Relaxed structures: BeZn3S3Se

In BeZn3S3Se, a fraction x of the Se atoms was replaced by Te. Every composition used one cell of 16 atoms with 2 of these sites, and the atoms and the lattice relaxed.

BeZn3S3Se (Cm), relaxed in PBEsol (VASP):
{"group": "Cm", "cell": {"a": 6.493, "b": 3.748, "c": 12.508, "beta": 99.97}, "sites": [["Be", "2a", 0.2472, 0, 0.7424], ["S", "2a", 0.0627, 0, 0.1879], ["S", "2a", 0.0649, 0.5, 0.6952], ["S", "2a", 0.3139, 0.5, 0.4409], ["Se", "2a", 0.3071, 0, 0.9222], ["Zn", "2a", 0.0003, 0, 0.0015], ["Zn", "2a", 0.0026, 0.5, 0.5067], ["Zn", "2a", 0.2513, 0.5, 0.2532]]}

BeZn3S3Te (R3m), relaxed in PBEsol (VASP):
{"group": "R3m", "cell": {"a": 3.828, "c": 37.879}, "sites": [["Be", "3a", 0, 0, 0.2433], ["S", "3a", 0, 0, 0.0659], ["S", "3a", 0, 0, 0.562], ["S", "3a", 0, 0, 0.8136], ["Te", "3a", 0, 0, 0.3072], ["Zn", "3a", 0, 0, 0.0055], ["Zn", "3a", 0, 0, 0.5004], ["Zn", "3a", 0, 0, 0.7524]]}
